Relaxed structures: Hf4Ir3Cu

The amount of Zr in Hf4Ir3Cu was varied, by putting it in place of one Hf atom in cells of 40, 16 and 8 atoms. In each cell the atoms and the lattice relaxed.

Hf4Ir3Cu (I4/mmm), relaxed in PBEsol (our DFT code):
{"group": "I4/mmm", "cell": {"a": 4.653, "c": 12.573}, "sites": [["Cu", "2b", 0, 0, 0.5], ["Hf", "8g", 0, 0.5, 0.1244], ["Ir", "2a", 0, 0, 0], ["Ir", "4e", 0, 0, 0.2636]]}

Hf4Ir3Cu (I4/mmm), relaxed in LDA (VASP):
{"group": "I4/mmm", "cell": {"a": 4.627, "c": 12.417}, "sites": [["Cu", "2b", 0, 0, 0.5], ["Hf", "8g", 0, 0.5, 0.1243], ["Ir", "2a", 0, 0, 0], ["Ir", "4e", 0, 0, 0.2636]]}

Hf4Ir3Cu (I4/mmm), relaxed in r2SCAN-L (VASP):
{"group": "I4/mmm", "cell": {"a": 4.648, "c": 12.989}, "sites": [["Cu", "2b", 0, 0, 0.5], ["Hf", "8g", 0, 0.5, 0.1236], ["Ir", "2a", 0, 0, 0], ["Ir", "4e", 0, 0, 0.2686]]}

Hf4Ir3Cu (I4/mmm), relaxed in r2SCAN+SOC (our DFT code):
{"group": "I4/mmm", "cell": {"a": 4.648, "c": 12.867}, "sites": [["Cu", "2b", 0, 0, 0.5], ["Hf", "8g", 0, 0.5, 0.1238], ["Ir", "2a", 0, 0, 0], ["Ir", "4e", 0, 0, 0.2668]]}

Hf4Ir3Cu (I4/mmm), relaxed in HSE06 (our DFT code):
{"group": "I4/mmm", "cell": {"a": 4.622, "c": 13.189}, "sites": [["Cu", "2b", 0, 0, 0.5], ["Hf", "8g", 0, 0.5, 0.1235], ["Ir", "2a", 0, 0, 0], ["Ir", "4e", 0, 0, 0.2717]]}

Hf4Ir3Cu (I4/mmm), relaxed in HISS (our DFT code):
{"group": "I4/mmm", "cell": {"a": 4.602, "c": 13.217}, "sites": [["Cu", "2b", 0, 0, 0.5], ["Hf", "8g", 0, 0.5, 0.1232], ["Ir", "2a", 0, 0, 0], ["Ir", "4e", 0, 0, 0.2713]]}

Hf4Ir3Cu (I4/mmm), relaxed in optB88-vdW (CP2K):
{"group": "I4/mmm", "cell": {"a": 4.657, "c": 13.026}, "sites": [["Cu", "2b", 0, 0, 0.5], ["Hf", "8g", 0, 0.5, 0.1237], ["Ir", "2a", 0, 0, 0], ["Ir", "4e", 0, 0, 0.2699]]}

Zr substituting for Hf in Hf4Ir3Cu (I4/mmm), 5% Zr, relaxed in r2SCAN (our DFT code):
40
Lattice="-2.3232 6.9653 -6.4769 6.9686 2.3214 -6.4769 2.3232 -6.9653 -6.4769" pbc="T T T"
Ir 6.966 2.321 -15.946
Hf 4.646 2.322 -14.55
Hf 6.96 0.005 -14.543
Cu 6.933 -2.316 -12.951
Ir 0.009 -0.004 -12.951
Ir 4.629 -0.041 -12.966
Cu 2.26 2.287 -12.97
Ir 4.663 4.684 -12.966
Hf 6.969 -4.644 -11.352
Hf 6.96 -0.001 -11.355
Hf -0.011 2.316 -11.357
Zr 4.646 2.322 -11.361
Hf 2.332 4.644 -11.355
Hf 4.639 -2.323 -11.339
Hf 2.324 -0.008 -11.345
Hf 4.652 6.966 -11.339
Ir 6.967 -2.329 -9.953
Ir 2.303 2.321 -9.968
Ir 2.324 6.972 -9.953
Ir 2.323 -2.322 -9.914
Ir 4.649 -4.643 -9.469
Ir 0 4.643 -9.526
Ir 4.653 -0.015 -9.448
Ir 4.638 4.658 -9.448
Hf 2.312 -4.65 -8.081
Hf 4.655 -2.327 -8.066
Hf 2.334 0.006 -8.081
Hf 6.977 0.009 -8.086
Hf -0.001 2.328 -8.09
Hf 4.646 2.322 -8.079
Hf 2.314 4.634 -8.086
Hf 0 6.959 -8.09
Ir 2.323 -2.322 -6.473
Cu 0.063 0.035 -6.493
Cu 4.681 -0.006 -6.475
Ir 2.313 2.326 -6.474
Cu 0 4.643 -6.475
Hf 2.334 0.005 -4.88
Hf -0.001 2.329 -4.868
Ir 0.02 0 -3.491

Zr substituting for Hf in Hf4Ir3Cu (I4/mmm), 5% Zr, relaxed in PBEsol (our DFT code):
40
Lattice="-2.3329 6.9978 -6.2578 6.9977 2.3322 -6.2578 2.3329 -6.9978 -6.2578" pbc="T T T"
Ir 6.991 2.339 -15.481
Hf 6.993 0.01 -14.066
Hf 4.665 2.332 -14.054
Cu 6.98 -2.324 -12.519
Ir 4.664 -0.038 -12.52
Cu 2.268 2.321 -12.525
Ir 4.666 4.702 -12.52
Hf 6.998 -4.665 -10.962
Hf 4.661 -2.345 -10.954
Hf 2.337 0 -10.955
Hf 6.992 0.001 -10.955
Hf -0.017 2.334 -10.958
Zr 4.665 2.332 -10.959
Hf 2.338 4.664 -10.955
Hf 4.669 7.009 -10.954
Ir 2.333 -2.333 -9.539
Ir 6.992 -2.341 -9.543
Ir 2.3 2.33 -9.546
Ir 2.338 7.006 -9.543
Ir 4.672 -4.672 -9.224
Ir 4.673 -0.032 -9.218
Ir 0 4.665 -9.238
Ir 4.657 4.697 -9.218
Hf 2.319 -4.667 -7.825
Hf 4.67 -2.343 -7.808
Hf 2.346 0.002 -7.825
Hf 7 0.012 -7.82
Hf -0.009 2.336 -7.814
Hf 4.665 2.332 -7.835
Hf 2.331 4.653 -7.82
Hf 0.008 6.994 -7.814
Ir 2.333 -6.99 -6.259
Ir 2.333 -2.333 -6.257
Cu 0.065 0.012 -6.267
Cu 4.683 -0.009 -6.261
Ir 2.333 2.325 -6.259
Cu 0 4.665 -6.255
Hf 2.349 -0.002 -4.7
Hf -0.005 2.333 -4.697
Ir 0.033 0.003 -3.288

Zr substituting for Hf in Hf4Ir3Cu (I4/mmm), 5% Zr, relaxed in HSE06 (our DFT code) (doubtful: the cells may differ in a second way, such as a distortion that only some of them made, so their differences needn't come from the stated change):
40
Lattice="-2.3049 6.9019 -6.6419 6.9075 2.2983 -6.6419 2.3049 -6.9019 -6.6419" pbc="T T T"
Ir 6.911 2.264 -16.439
Hf 4.605 2.299 -14.955
Hf 6.911 0.003 -14.878
Ir 4.545 -0.042 -13.426
Ir 4.665 4.64 -13.426
Cu 6.767 -2.322 -13.257
Cu 2.308 2.16 -13.315
Ir 0.023 -0.061 -13.147
Hf 6.835 -0.001 -11.679
Hf -0.01 2.303 -11.691
Zr 4.605 2.299 -11.676
Hf 2.374 4.599 -11.679
Hf 6.91 -4.603 -11.607
Hf 4.586 -2.24 -11.576
Hf 2.354 -0.025 -11.616
Hf 4.624 6.838 -11.576
Ir 2.265 2.321 -10.399
Ir 6.942 -2.296 -10.127
Ir 2.268 6.894 -10.127
Ir 2.303 -2.301 -9.994
Ir -0.001 4.601 -9.937
Ir 4.603 -4.568 -9.798
Ir 4.578 -0.023 -9.519
Ir 4.631 4.621 -9.519
Hf 0.053 2.322 -8.354
Hf -0.056 6.88 -8.354
Hf 6.926 0.058 -8.312
Hf 2.284 4.54 -8.312
Hf 2.302 -4.68 -8.248
Hf 4.604 -2.307 -8.236
Hf 2.305 0.078 -8.248
Hf 4.605 2.299 -8.224
Cu -0.006 0.14 -6.673
Ir 2.303 -2.301 -6.641
Cu 4.747 0.018 -6.615
Cu -0.001 4.601 -6.649
Ir 2.279 2.361 -6.505
Hf 2.312 -0.003 -5.049
Hf -0.052 2.325 -4.974
Ir 0.037 -0.021 -3.757

Zr substituting for Hf in Hf4Ir3Cu (I4/mmm), 5% Zr, relaxed in HISS (our DFT code) (doubtful: the cells may differ in a second way, such as a distortion that only some of them made, so their differences needn't come from the stated change):
40
Lattice="-2.2902 6.8589 -6.6749 6.8668 2.285 -6.6749 2.2902 -6.8589 -6.6749" pbc="T T T"
Ir 6.867 2.243 -16.577
Hf 4.578 2.285 -15.023
Hf 6.871 0.014 -14.946
Ir 4.511 -0.04 -13.522
Ir 4.644 4.611 -13.522
Cu 2.281 2.119 -13.363
Cu 6.697 -2.288 -13.34
Ir 0.026 -0.069 -13.183
Hf -0.018 2.289 -11.756
Hf 6.868 -4.574 -11.672
Hf 2.352 -0.032 -11.676
Hf 6.782 0.007 -11.738
Zr 4.578 2.285 -11.737
Hf 2.374 4.564 -11.738
Hf 4.556 -2.216 -11.632
Hf 4.599 6.787 -11.632
Ir 2.243 2.298 -10.463
Ir 6.909 -2.284 -10.125
Ir 2.246 6.855 -10.125
Ir 2.289 -2.287 -10.003
Ir -0.001 4.572 -10.025
Ir 4.579 -4.531 -9.902
Ir 4.56 -0.028 -9.551
Ir 4.596 4.598 -9.551
Hf 6.892 0.071 -8.352
Hf 0.061 2.309 -8.396
Hf 2.263 4.499 -8.352
Hf -0.062 6.836 -8.396
Hf 2.282 -4.667 -8.288
Hf 4.575 -2.302 -8.271
Hf 2.297 0.094 -8.288
Hf 4.578 2.285 -8.256
Ir 2.289 -2.287 -6.677
Cu 4.748 0 -6.665
Cu 0.007 0.167 -6.688
Cu -0.001 4.572 -6.683
Ir 2.262 2.355 -6.508
Hf 2.307 -0.003 -5.081
Hf -0.063 2.318 -5.001
Ir 0.045 -0.012 -3.789

Zr substituting for Hf in Hf4Ir3Cu (I4/mmm), 12.5% Zr, relaxed in r2SCAN (our DFT code):
16
Lattice="4.6701 4.6584 0 -4.6355 4.6236 0 -2.3351 -2.3292 6.4819" pbc="T T T"
Zr 0.009 2.32 1.578
Hf -2.309 4.632 1.585
Hf 2.344 4.65 1.619
Hf 0.026 6.961 1.636
Ir -2.304 2.323 3.012
Ir 2.322 2.318 3.012
Ir -0.036 -0.02 3.492
Ir 0.053 4.661 3.492
Hf -2.309 4.632 4.834
Hf -2.326 -0.009 4.907
Hf -4.644 2.303 4.901
Hf 0.009 2.32 4.866
Ir -2.313 2.356 6.474
Cu -0.108 4.6 6.469
Cu -4.51 4.665 6.469
Ir -2.305 6.909 6.474

Zr substituting for Hf in Hf4Ir3Cu (I4/mmm), 12.5% Zr, relaxed in PBEsol (our DFT code):
16
Lattice="4.696 4.6963 0 -4.6355 4.6355 0 -2.348 -2.3482 6.2657" pbc="T T T"
Zr 0.015 2.333 1.544
Hf -2.303 4.651 1.552
Hf 2.363 4.681 1.57
Hf 0.045 6.999 1.579
Ir -2.319 2.32 2.978
Ir -2.286 6.982 2.978
Ir -0.028 -0.028 3.304
Ir 0.058 4.694 3.304
Hf -2.333 -0.015 4.733
Hf -4.651 2.303 4.73
Hf 0.015 2.333 4.686
Hf -2.303 4.651 4.673
Ir -2.304 2.359 6.26
Cu -0.056 4.629 6.254
Cu -4.55 4.672 6.254
Ir -2.301 6.942 6.26

Zr substituting for Hf in Hf4Ir3Cu (I4/mmm), 12.5% Zr, relaxed in HSE06 (our DFT code):
16
Lattice="4.641 4.631 0 -4.6159 4.6058 0 -2.3205 -2.3155 6.6058" pbc="T T T"
Zr 0.006 2.309 1.616
Hf -2.302 4.612 1.62
Hf 2.327 4.625 1.642
Hf 0.019 6.928 1.648
Ir -2.301 2.31 3.02
Ir 2.313 2.309 3.02
Ir -0.015 -0.013 3.602
Ir 0.027 4.631 3.602
Hf -2.314 -0.006 4.987
Hf -4.622 2.297 4.989
Hf 0.006 2.309 4.968
Hf -2.302 4.612 4.954
Ir -2.305 2.318 6.6
Cu -4.55 4.631 6.594
Cu -0.053 4.593 6.594
Ir -2.298 6.906 6.6

Zr substituting for Hf in Hf4Ir3Cu (I4/mmm), 12.5% Zr, relaxed in HISS (our DFT code):
16
Lattice="4.6121 4.6016 0 -4.5963 4.5858 0 -2.306 -2.3008 6.6384" pbc="T T T"
Zr 0.004 2.297 1.618
Hf -2.294 4.59 1.623
Hf 2.31 4.598 1.645
Hf 0.012 6.891 1.654
Ir -2.291 2.3 3.042
Ir 2.299 2.294 3.042
Ir -0.016 -0.011 3.621
Ir 0.024 4.604 3.621
Hf -2.302 -0.004 5.017
Hf -4.6 2.289 5.017
Hf 0.004 2.297 4.999
Hf -2.294 4.59 4.977
Ir -2.295 2.312 6.631
Cu -4.519 4.61 6.624
Cu -0.07 4.569 6.624
Ir -2.294 6.867 6.631

Zr substituting for Hf in Hf4Ir3Cu (I4/mmm), 25% Zr, relaxed in r2SCAN (our DFT code):
8
Lattice="-4.6545 0 0 0 4.6424 0 2.3273 -2.3212 -6.4974" pbc="T T T"
Zr -2.327 0 -4.889
Hf 0 2.321 -4.887
Ir 0 0 -3.469
Ir -2.327 2.321 -2.987
Hf -2.327 0 -1.6
Hf 0 2.321 -1.613
Ir 0 0 -0.014
Cu -2.327 2.321 -0.032

Zr substituting for Hf in Hf4Ir3Cu (I4/mmm), 25% Zr, relaxed in PBEsol (our DFT code):
8
Lattice="-4.6543 0 0 0 4.6527 0 2.3272 -2.3263 -6.3224" pbc="T T T"
Zr -2.327 0 -4.75
Hf 0 2.326 -4.748
Ir 0 0 -3.323
Ir -2.327 2.326 -2.968
Hf -2.327 0 -1.566
Hf 0 2.326 -1.575
Ir 0 0 -0.011
Cu -2.327 2.326 -0.026

Zr substituting for Hf in Hf4Ir3Cu (I4/mmm), 25% Zr, relaxed in LDA (VASP):
8
Lattice="-4.628 0 0 0 4.6267 0 2.314 -2.3133 -6.2542" pbc="T T T"
Zr -2.314 0 -4.702
Hf 0 2.313 -4.697
Ir 0 0 -3.281
Ir -2.314 2.313 -2.933
Hf 0 2.313 -1.558
Hf -2.314 0 -1.547
Ir 0 0 -0.014
Cu -2.314 2.313 -0.031

Zr substituting for Hf in Hf4Ir3Cu (I4/mmm), 25% Zr, relaxed in r2SCAN-L (VASP):
8
Lattice="-4.6646 0 0 0 4.6507 0 2.3323 -2.3254 -6.5198" pbc="T T T"
Zr -2.332 0 -4.909
Hf 0 2.325 -4.905
Ir 0 0 -3.484
Ir -2.332 2.325 -2.989
Hf -2.332 0 -1.605
Hf 0 2.325 -1.618
Ir 0 0 -0.016
Cu -2.332 2.325 -0.034

Zr substituting for Hf in Hf4Ir3Cu (I4/mmm), 25% Zr, relaxed in r2SCAN+SOC (our DFT code):
8
Lattice="-4.6572 0 0 0 4.6472 0 2.3286 -2.3236 -6.4718" pbc="T T T"
Zr -2.329 0 -4.87
Hf 0 2.324 -4.867
Ir 0 0 -3.441
Ir -2.329 2.324 -2.988
Hf -2.329 0 -1.594
Hf 0 2.324 -1.607
Ir 0 0 -0.013
Cu -2.329 2.324 -0.036

Zr substituting for Hf in Hf4Ir3Cu (I4/mmm), 25% Zr, relaxed in HSE06 (our DFT code):
8
Lattice="-4.6353 0 0 0 4.6183 0 2.3177 -2.3092 -6.6118" pbc="T T T"
Zr -2.318 0 -4.978
Hf 0 2.309 -4.978
Ir 0 0 -3.584
Ir -2.318 2.309 -2.998
Hf -2.318 0 -1.625
Hf 0 2.309 -1.639
Ir 0 0 -0.01
Cu -2.318 2.309 -0.025

Zr substituting for Hf in Hf4Ir3Cu (I4/mmm), 25% Zr, relaxed in HISS (our DFT code):
8
Lattice="-4.6159 0 0 0 4.5994 0 2.308 -2.2997 -6.628" pbc="T T T"
Zr -2.308 0 -4.993
Hf 0 2.3 -4.993
Ir 0 0 -3.584
Ir -2.308 2.3 -3.004
Hf -2.308 0 -1.626
Hf 0 2.3 -1.642
Ir 0 0 -0.012
Cu -2.308 2.3 -0.029

Zr substituting for Hf in Hf4Ir3Cu (I4/mmm), 25% Zr, relaxed in optB88-vdW (CP2K):
8
Lattice="-4.6719 0 0 0 4.6632 0 2.336 -2.3316 -6.5137" pbc="T T T"
Zr -2.336 0 -4.905
Hf 0 2.332 -4.898
Ir 0 0 -3.493
Ir -2.336 2.332 -2.987
Hf -2.336 0 -1.612
Hf 0 2.332 -1.616
Ir 0 0 -0.017
Cu -2.336 2.332 -0.013
